Relaxed structures: Sc2Ge2O5

In Sc2Ge2O5, every Sc atom was replaced by Al or Y. Each began in the structure of Sc2Ge2O5, and the atoms and the lattice relaxed within its symmetry.

Al2Ge2O5 (P-3m1), held on the lattice of Sc2Ge2O5, relaxed in rev-vdW-DF2 (VASP):
{"group": "P-3m1", "cell": {"a": 3.256, "c": 12.83}, "sites": [["Al", "2c", 0, 0, 0.3273], ["Ge", "2d", "1/3", "2/3", 0.8882], ["O", "1a", 0, 0, 0], ["O", "2d", "1/3", "2/3", 0.2263], ["O", "2d", "1/3", "2/3", 0.6299]]}
